Relaxed structures: Rb3KO2

In Rb3KO2, every O atom was replaced by S or Se. Each began in the structure of Rb3KO2, and the atoms and the lattice relaxed within its symmetry.

Rb3KO2 (P-4m2), relaxed in PBEsol (VASP):
{"group": "P-4m2", "cell": {"a": 4.681, "c": 6.62}, "sites": [["K", "1d", 0, 0, 0.5], ["O", "2g", 0, 0.5, 0.2551], ["Rb", "1a", 0, 0, 0], ["Rb", "1b", 0.5, 0.5, 0], ["Rb", "1c", 0.5, 0.5, 0.5]]}

Rb3KO2 (P-4m2), relaxed in LDA (GPAW):
{"group": "P-4m2", "cell": {"a": 4.574, "c": 6.468}, "sites": [["K", "1d", 0, 0, 0.5], ["O", "2g", 0, 0.5, 0.2558], ["Rb", "1a", 0, 0, 0], ["Rb", "1b", 0.5, 0.5, 0], ["Rb", "1c", 0.5, 0.5, 0.5]]}

Rb3KO2 (P-4m2), relaxed in SCAN (VASP):
{"group": "P-4m2", "cell": {"a": 4.701, "c": 6.646}, "sites": [["K", "1d", 0, 0, 0.5], ["O", "2g", 0, 0.5, 0.2555], ["Rb", "1a", 0, 0, 0], ["Rb", "1b", 0.5, 0.5, 0], ["Rb", "1c", 0.5, 0.5, 0.5]]}

Rb3KO2 (P-4m2), relaxed in PBE0-1/3 (VASP):
{"group": "P-4m2", "cell": {"a": 4.712, "c": 6.664}, "sites": [["K", "1d", 0, 0, 0.5], ["O", "2g", 0, 0.5, 0.255], ["Rb", "1a", 0, 0, 0], ["Rb", "1b", 0.5, 0.5, 0], ["Rb", "1c", 0.5, 0.5, 0.5]]}

Rb3KO2 (P-4m2), relaxed in HSE06 (VASP):
{"group": "P-4m2", "cell": {"a": 4.738, "c": 6.701}, "sites": [["K", "1d", 0, 0, 0.5], ["O", "2g", 0, 0.5, 0.2551], ["Rb", "1a", 0, 0, 0], ["Rb", "1b", 0.5, 0.5, 0], ["Rb", "1c", 0.5, 0.5, 0.5]]}

Rb3KO2 (P-4m2), relaxed in WC (SIESTA):
{"group": "P-4m2", "cell": {"a": 4.679, "c": 6.616}, "sites": [["K", "1d", 0, 0, 0.5], ["O", "2g", 0, 0.5, 0.2552], ["Rb", "1a", 0, 0, 0], ["Rb", "1b", 0.5, 0.5, 0], ["Rb", "1c", 0.5, 0.5, 0.5]]}

Rb3KS2 (P-4m2), relaxed in r2SCAN (VASP):
{"group": "P-4m2", "cell": {"a": 5.438, "c": 7.689}, "sites": [["K", "1d", 0, 0, 0.5], ["Rb", "1a", 0, 0, 0], ["Rb", "1b", 0.5, 0.5, 0], ["Rb", "1c", 0.5, 0.5, 0.5], ["S", "2g", 0, 0.5, 0.2559]]}

Rb3KS2 (P-4m2), relaxed in PBEsol (VASP):
{"group": "P-4m2", "cell": {"a": 5.376, "c": 7.601}, "sites": [["K", "1d", 0, 0, 0.5], ["Rb", "1a", 0, 0, 0], ["Rb", "1b", 0.5, 0.5, 0], ["Rb", "1c", 0.5, 0.5, 0.5], ["S", "2g", 0, 0.5, 0.2554]]}

Rb3KS2 (P-4m2), relaxed in PBE0-1/3 (VASP):
{"group": "P-4m2", "cell": {"a": 5.432, "c": 7.681}, "sites": [["K", "1d", 0, 0, 0.5], ["Rb", "1a", 0, 0, 0], ["Rb", "1b", 0.5, 0.5, 0], ["Rb", "1c", 0.5, 0.5, 0.5], ["S", "2g", 0, 0.5, 0.2555]]}

Rb3KSe2 (P-4m2), relaxed in r2SCAN (VASP):
{"group": "P-4m2", "cell": {"a": 5.635, "c": 7.967}, "sites": [["K", "1d", 0, 0, 0.5], ["Rb", "1a", 0, 0, 0], ["Rb", "1b", 0.5, 0.5, 0], ["Rb", "1c", 0.5, 0.5, 0.5], ["Se", "2g", 0, 0.5, 0.2559]]}

Rb3KSe2 (P-4m2), relaxed in PBEsol (VASP):
{"group": "P-4m2", "cell": {"a": 5.572, "c": 7.878}, "sites": [["K", "1d", 0, 0, 0.5], ["Rb", "1a", 0, 0, 0], ["Rb", "1b", 0.5, 0.5, 0], ["Rb", "1c", 0.5, 0.5, 0.5], ["Se", "2g", 0, 0.5, 0.2553]]}

Rb3KSe2 (P-4m2), relaxed in LDA (GPAW):
{"group": "P-4m2", "cell": {"a": 5.458, "c": 7.716}, "sites": [["K", "1d", 0, 0, 0.5], ["Rb", "1a", 0, 0, 0], ["Rb", "1b", 0.5, 0.5, 0], ["Rb", "1c", 0.5, 0.5, 0.5], ["Se", "2g", 0, 0.5, 0.2559]]}

Rb3KSe2 (P-4m2), relaxed in SCAN (VASP):
{"group": "P-4m2", "cell": {"a": 5.616, "c": 7.946}, "sites": [["K", "1d", 0, 0, 0.5], ["Rb", "1a", 0, 0, 0], ["Rb", "1b", 0.5, 0.5, 0], ["Rb", "1c", 0.5, 0.5, 0.5], ["Se", "2g", 0, 0.5, 0.2557]]}

Rb3KSe2 (P-4m2), relaxed in PBE0-1/3 (VASP):
{"group": "P-4m2", "cell": {"a": 5.628, "c": 7.958}, "sites": [["K", "1d", 0, 0, 0.5], ["Rb", "1a", 0, 0, 0], ["Rb", "1b", 0.5, 0.5, 0], ["Rb", "1c", 0.5, 0.5, 0.5], ["Se", "2g", 0, 0.5, 0.2554]]}
